Cubic Ta4FeS8 from first principles

This crystal was built from V4GaS8 (F-43m) by replacing Ga by Fe, then replacing V by Ta.

PBEsol: plane-wave DFT (VASP), gave the structure
PET-OMat-S: machine-learned potential, relaxed for itself
r2SCAN: meta-GGA DFT (VASP), at the PBEsol geometry

Computing times, on virtual CPUs of a shared Intel Xeon server
Method | k-points | One run
PBEsol (VASP) | 6×6×6 | 2.7 min on 4 CPUs
r2SCAN (VASP) | 6×6×6 | 8.5 min on 4 CPUs
HSE06 (VASP) | 3×3×3 | 11 min on 16 CPUs
PET-OMat-S | n/a | under 1 s on 1 CPU
One run is the wall time to compute the 13-atom cell from scratch, at fixed geometry with those k-points, plus any analysis of its bands, orbitals and charges, which differs between methods.

The formation energy's elemental references include the S8 molecule. The density of states is a broadened average over interpolated bands, and can be 20% or more from the value at the Fermi level itself. The spins were started parallel, and another order may lie lower.

The crystal is cubic (F-43m). Its primitive cell in POSCAR format:
Ta4FeS8
1.0
-4.9326 -3.4879 -3.4879
0 -6.9757 0
-4.9326 -3.4879 3.4879
S Ta Fe
8 4 1
Direct
0.8671 0.3987 0.8671
0.8671 0.8671 0.3987
0.8671 0.8671 0.8671
0.3987 0.8671 0.8671
0.3662 0.9014 0.3662
0.9014 0.3662 0.3662
0.3662 0.3662 0.3662
0.3662 0.3662 0.9014
0.6072 0.1784 0.6072
0.6072 0.6072 0.1784
0.6072 0.6072 0.6072
0.1784 0.6072 0.6072
0 0 0

Property | PBEsol | PET-OMat-S | r2SCAN
Formation energy (eV/atom) | −0.950 | −0.899 | n/a
Spin moment per atom (μB) | 0.32 | n/a | 0.32
Volume per atom (Å³) | 18.46 | 19.38 | n/a
Bulk modulus (GPa) | n/a | 82 | n/a
Density of states within 0.4 eV of E_F (states/eV per atom) | 0.61 | n/a | 0.51

It has no band gap in PBEsol, and the states at the Fermi level are mainly Fe d and Ta d.

At 0 K, PET-OMat-S finds no imaginary vibration at the zone centre.